Crystal record: V2Ni5Pd (I4/mmm)

This crystal was built from VPd3 (Pm-3m) by replacing 83.3% of the Pd by Ni in an ordered pattern.

The DFT code relaxed the cell in r2SCAN, with the DFT code's soft PAW datasets, plane waves to 500 eV, Gaussian smearing of 0.1 eV. A copy was also relaxed with the hybrid HSE06, PBEsol and the machine-learned potential PET-OMat-S.

Computing times, on virtual CPUs of a shared AMD EPYC server
Method | k-points | One run
r2SCAN | 9×9×9 | 2.3 min on 1 CPU
PBEsol | 9×9×9 | 91 s on 1 CPU
r2SCAN+rVV10 | 9×9×9 | 94 s on 1 CPU
HSE06 | 7×7×7 | 87 s on 12 CPUs
PET-OMat-S | n/a | under 1 s on 1 CPU
PBEsol+DMFT (w2dynamics) | 12×12×12 | not given
One run is the wall time to compute the 8-atom cell from scratch, at fixed geometry with those k-points, plus any analysis of its bands, orbitals and charges, which differs between methods. DMFT's k-points and times are for primitive cells, which can have fewer atoms, and one run covers its bands and all the iterations of its loop.

r2SCAN tends to overstate a metal's moments. HSE06 tends to make a metal's bands too wide and its moments too large, so a GGA is often nearer to measurement. The density of states is a broadened average over interpolated bands, and can be 20% or more from the value at the Fermi level itself. The spins were started parallel, and another order may lie lower.

The crystal is tetragonal (I4/mmm). Its primitive cell in fractional coordinates:
a, b, c = 5.079, 5.108, 5.079 Å; α, β, γ = 120.19°, 60.38°, 120.19°
V 0 0 0
V 0.5 0.5 0.5
Ni 0.5 0.5 0
Ni 0 0 0.5
Ni 0 0.5 0.5
Ni 0.5 0 0
Ni 0 0.5 0
Pd 0.5 0 0.5

Property | r2SCAN | HSE06 | PBEsol | PET-OMat-S
Formation energy (eV/atom) | −0.127 | −0.119 | −0.154 | −0.147
Spin moment per atom (μB) | 0.28 | 0.32 | 0.27 | n/a
Volume per atom (Å³) | 11.64 | 11.77 | 11.46 | 11.92
Bulk modulus (GPa) | n/a | n/a | 228 | 198
Density of states within 0.4 eV of E_F (states/eV per atom) | 0.94 | 0.48 | 1.13 | n/a
Shear modulus (GPa) | n/a | n/a | 101 | 87

It has no band gap in r2SCAN, and the states at the Fermi level are mainly V d and Ni d. It has none in HSE06 either. Dynamical mean-field theory (PBEsol+DMFT in w2dynamics; U = 8.5 eV and J = 0.93 eV on Ni d; U = 5.1 eV and J = 0.7 eV on Pd d; U = 4.9 eV and J = 0.64 eV on V d) describes the paramagnet at 600 K. Such results depend on U and J. The paramagnet is a metal whose quasiparticles are damped, so its mass enhancement is rough. It has a mass enhancement of 1.9 and unscreened d moments of up to 1.1 μB.

At 0 K, r2SCAN finds no imaginary vibration at the zone centre. Its r2SCAN energy of mixing from VPd3 and VNi3 in the Pm-3m structure is +45 meV/atom.